Relaxed structures: Pb3Ti2SnO9

A uniaxial stress strained Pb3Ti2SnO9 along [001]. Positive strain is tensile. Indices refer to the conventional cell of the ordered crystal (Cm). On the tetragonal axes of the simpler crystal in which Ti and Sn aren't told apart, [001] is of the type <111>. The atoms and the rest of the lattice relaxed, so that the only stress is the imposed one.

Pb3Ti2SnO9 (Cm), -1.5% uniaxial strain along [001], relaxed in r2SCAN (VASP):
{"group": "Cm", "cell": {"a": 10.0, "b": 5.653, "c": 6.838, "beta": 90.92}, "sites": [["O", "2a", 0.1616, 0, 0.3625], ["O", "2a", 0.3323, 0.5, 0.6717], ["O", "2a", 0.4966, 0, 0.0137], ["O", "4b", 0.0822, 0.2505, 0.6788], ["O", "4b", 0.2509, 0.2621, 0.9998], ["O", "4b", 0.421, 0.2506, 0.3432], ["Pb", "2a", 0.1311, 0.5, 0.3677], ["Pb", "2a", 0.2877, 0, 0.6799], ["Pb", "2a", 0.4572, 0.5, 0.0051], ["Sn", "2a", 0.3166, 0, 0.1807], ["Ti", "2a", 0.1404, 0.5, 0.8522], ["Ti", "2a", 0.478, 0.5, 0.5131]]}

Pb3Ti2SnO9 (Cm), -1.5% uniaxial strain along [001], relaxed in PBEsol (VASP):
{"group": "Cm", "cell": {"a": 9.962, "b": 5.628, "c": 6.816, "beta": 91.06}, "sites": [["O", "2a", 0.1612, 0, 0.3627], ["O", "2a", 0.3291, 0.5, 0.6692], ["O", "2a", 0.4976, 0, 0.0139], ["O", "4b", 0.0805, 0.2496, 0.6788], ["O", "4b", 0.2517, 0.2624, 0.9973], ["O", "4b", 0.4222, 0.2521, 0.3418], ["Pb", "2a", 0.1317, 0.5, 0.3673], ["Pb", "2a", 0.2884, 0, 0.6808], ["Pb", "2a", 0.459, 0.5, 0.0117], ["Sn", "2a", 0.3165, 0, 0.1809], ["Ti", "2a", 0.1405, 0.5, 0.8511], ["Ti", "2a", 0.4773, 0.5, 0.5168]]}

Pb3Ti2SnO9 (Cm), -3% uniaxial strain along [001], relaxed in r2SCAN (VASP):
{"group": "Cm", "cell": {"a": 10.023, "b": 5.679, "c": 6.735, "beta": 90.61}, "sites": [["O", "2a", 0.1604, 0, 0.3613], ["O", "2a", 0.3309, 0.5, 0.6724], ["O", "2a", 0.4973, 0, 0.0149], ["O", "4b", 0.0819, 0.2493, 0.6799], ["O", "4b", 0.251, 0.2633, 0.0014], ["O", "4b", 0.4209, 0.2502, 0.3442], ["Pb", "2a", 0.1312, 0.5, 0.3612], ["Pb", "2a", 0.2875, 0, 0.6795], ["Pb", "2a", 0.4579, 0.5, 0.006], ["Sn", "2a", 0.3173, 0, 0.1803], ["Ti", "2a", 0.1416, 0.5, 0.8498], ["Ti", "2a", 0.4782, 0.5, 0.5136]]}

Pb3Ti2SnO9 (Cm), -3% uniaxial strain along [001], relaxed in PBEsol (VASP):
{"group": "Cm", "cell": {"a": 9.99, "b": 5.655, "c": 6.713, "beta": 90.74}, "sites": [["O", "2a", 0.1599, 0, 0.3615], ["O", "2a", 0.3281, 0.5, 0.6701], ["O", "2a", 0.4982, 0, 0.0152], ["O", "4b", 0.0805, 0.2484, 0.6803], ["O", "4b", 0.2517, 0.2639, 0.9994], ["O", "4b", 0.422, 0.2512, 0.3434], ["Pb", "2a", 0.1316, 0.5, 0.3604], ["Pb", "2a", 0.2879, 0, 0.6802], ["Pb", "2a", 0.4594, 0.5, 0.0108], ["Sn", "2a", 0.3171, 0, 0.1805], ["Ti", "2a", 0.1415, 0.5, 0.8487], ["Ti", "2a", 0.4774, 0.5, 0.5169]]}

Pb3Ti2SnO9 (Cm), -4.5% uniaxial strain along [001], relaxed in r2SCAN (VASP):
{"group": "Cm", "cell": {"a": 10.056, "b": 5.705, "c": 6.631, "beta": 90.44}, "sites": [["O", "2a", 0.1594, 0, 0.3597], ["O", "2a", 0.3296, 0.5, 0.6722], ["O", "2a", 0.4977, 0, 0.0151], ["O", "4b", 0.0818, 0.2483, 0.6807], ["O", "4b", 0.2511, 0.2643, 0.0029], ["O", "4b", 0.4209, 0.25, 0.3447], ["Pb", "2a", 0.1315, 0.5, 0.3565], ["Pb", "2a", 0.2869, 0, 0.6793], ["Pb", "2a", 0.4585, 0.5, 0.0082], ["Sn", "2a", 0.3178, 0, 0.1801], ["Ti", "2a", 0.1426, 0.5, 0.848], ["Ti", "2a", 0.4782, 0.5, 0.5146]]}

Pb3Ti2SnO9 (Cm), -4.5% uniaxial strain along [001], relaxed in PBEsol (VASP):
{"group": "Cm", "cell": {"a": 10.026, "b": 5.682, "c": 6.609, "beta": 90.53}, "sites": [["O", "2a", 0.1588, 0, 0.3599], ["O", "2a", 0.3272, 0.5, 0.6703], ["O", "2a", 0.4982, 0, 0.0152], ["O", "4b", 0.0807, 0.2472, 0.6813], ["O", "4b", 0.2516, 0.2654, 0.0014], ["O", "4b", 0.4221, 0.2505, 0.3444], ["Pb", "2a", 0.132, 0.5, 0.3551], ["Pb", "2a", 0.2872, 0, 0.6798], ["Pb", "2a", 0.4597, 0.5, 0.0114], ["Sn", "2a", 0.3177, 0, 0.1803], ["Ti", "2a", 0.1424, 0.5, 0.8466], ["Ti", "2a", 0.4776, 0.5, 0.5173]]}

Pb3Ti2SnO9 (Cm), -4.5% uniaxial strain along [001], other dimensions held, relaxed in r2SCAN (VASP):
{"group": "Cm", "cell": {"a": 9.977, "b": 5.629, "c": 6.631, "beta": 91.08}, "sites": [["O", "2a", 0.1582, 0, 0.3576], ["O", "2a", 0.3269, 0.5, 0.6708], ["O", "2a", 0.4966, 0, 0.0135], ["O", "4b", 0.0802, 0.2478, 0.6792], ["O", "4b", 0.2501, 0.263, 0.0005], ["O", "4b", 0.4204, 0.2512, 0.3433], ["Pb", "2a", 0.1341, 0.5, 0.3592], ["Pb", "2a", 0.2908, 0, 0.6799], ["Pb", "2a", 0.4629, 0.5, 0.0143], ["Sn", "2a", 0.3175, 0, 0.1807], ["Ti", "2a", 0.143, 0.5, 0.8494], ["Ti", "2a", 0.4784, 0.5, 0.5188]]}

Pb3Ti2SnO9 (Cm), -4.5% uniaxial strain along [001], other dimensions held, relaxed in PBEsol (VASP):
{"group": "Cm", "cell": {"a": 9.952, "b": 5.597, "c": 6.609, "beta": 91.72}, "sites": [["O", "2a", 0.1574, 0, 0.3564], ["O", "2a", 0.3244, 0.5, 0.6677], ["O", "2a", 0.4967, 0, 0.0127], ["O", "4b", 0.0793, 0.2473, 0.6787], ["O", "4b", 0.2512, 0.2636, 0.9975], ["O", "4b", 0.4218, 0.2525, 0.3418], ["Pb", "2a", 0.1346, 0.5, 0.3609], ["Pb", "2a", 0.2913, 0, 0.6811], ["Pb", "2a", 0.4649, 0.5, 0.021], ["Sn", "2a", 0.3169, 0, 0.1815], ["Ti", "2a", 0.1421, 0.5, 0.8501], ["Ti", "2a", 0.4771, 0.5, 0.5231]]}
